TaWSe4 (Cmmm)

TaWSe4 was derived from NbWO4 (Cmmm; itself made from NbO2 by substitution) by replacing O by Se, then replacing Nb by Ta.

Structure relaxed by PBEsol in the program GPAW. Relaxed separately: the machine-learned potential MACE-MPA-0.

Computing times, on virtual CPUs of a shared server
Method | k-points | One run
PBEsol (GPAW) | 6×6×11 | 3.3 min on 2 CPUs
rSCAN (VASP) | 6×6×11 | not given
MACE-MPA-0 | n/a | under 1 s on 1 CPU
One run is the wall time to compute the 6-atom cell from scratch, at fixed geometry with those k-points, plus any analysis of its bands, orbitals and charges, which differs between methods.

A machine-learned potential finds that this structure, once disturbed, distorts and gains at least 60 meV per atom. The density of states is a broadened average over interpolated bands, and can be 20% or more from the value at the Fermi level itself.

Method | Formation energy (eV/atom) | Volume per atom (Å³) | Density of states at E_F (states/eV per atom)
PBEsol | −0.347 | 21.73 | 0.66
MACE-MPA-0 | −0.342 | 22.59 | n/a

It has no band gap in PBEsol, and the states at the Fermi level are mainly W d, Se p and Ta d.

At 0 K, MACE-MPA-0 finds a vibration that is very soft or unstable.

The crystal is orthorhombic (Cmmm). Its primitive cell in fractional coordinates:
a, b, c = 6.228, 6.228, 3.36 Å; α, β, γ = 90°, 90°, 90.4°
Se 0.2911 0.7089 0
Se 0.7851 0.7851 0.5
Se 0.7089 0.2911 0
Se 0.2149 0.2149 0.5
Ta 0 0 0
W 0.5 0.5 0.5